Relaxed structures: HfNb3N4

In HfNb3N4, every Nb atom was replaced by Ti or Ta. Each began in the structure of HfNb3N4, and the atoms and the lattice relaxed within its symmetry.

HfTa3N4 (R-3m), unstable to distortion according to a learned potential, relaxed in PBEsol (VASP):
{"group": "R-3m", "cell": {"a": 3.114, "c": 30.527}, "sites": [["Hf", "3b", 0, 0, 0.5], ["N", "6c", 0, 0, 0.1238], ["N", "6c", 0, 0, 0.374], ["Ta", "3a", 0, 0, 0], ["Ta", "6c", 0, 0, 0.2509]]}
